Computed properties of Zr2CrN (P63/mmc)

Zr2CrN was modelled from Zr2AlN (P63/mmc) by replacing Al by Cr.

Method
The geometry is from PBEsol (VASP, 520 eV cutoff) under symmetry constraints. Single-point runs followed with r2SCAN (VASP). Values from the machine-learned potential MACE-MPA-0 follow a separate relaxation.

Computing times, on virtual CPUs of a shared server
Method | k-points | One run
PBEsol (VASP) | 13×13×3 | 2.8 min on 4 CPUs
r2SCAN (VASP) | 13×13×3 | 35 min on 4 CPUs
MACE-MPA-0 | n/a | under 1 s on 1 CPU
One run is the wall time to compute the 8-atom cell from scratch, at fixed geometry with those k-points, plus any analysis of its bands, orbitals and charges, which differs between methods.

The density of states is a broadened average over interpolated bands, and can be 20% or more from the value at the Fermi level itself. The spins were started parallel, and another order may lie lower.

Properties
Property | PBEsol | MACE-MPA-0 | r2SCAN
Formation energy (eV/atom) | −0.678 | −0.591 | n/a
Spin moment per atom (μB) | 0.49 | n/a | 0.55
Volume per atom (Å³) | 15.14 | 16.01 | n/a
Bulk modulus (GPa) | n/a | 73 | n/a
Density of states at E_F (states/eV per atom) | 0.61 | n/a | 0.49

It has no band gap in PBEsol, and the states at the Fermi level are mainly Cr d and Zr d.

Stability
At 0 K, MACE-MPA-0 finds no imaginary vibration in a supercell of 32 atoms.

Structure
{"space_group": "P63/mmc (No. 194)", "abc_angstrom": [3.158, 3.158, 14.023], "angles": [90, 90, 120], "sites": [["N", "2a", 0, 0, 0], ["Cr", "2d", 0.6667, 0.3333, 0.25], ["Zr", "4f", 0.3333, 0.6667, 0.0951]]}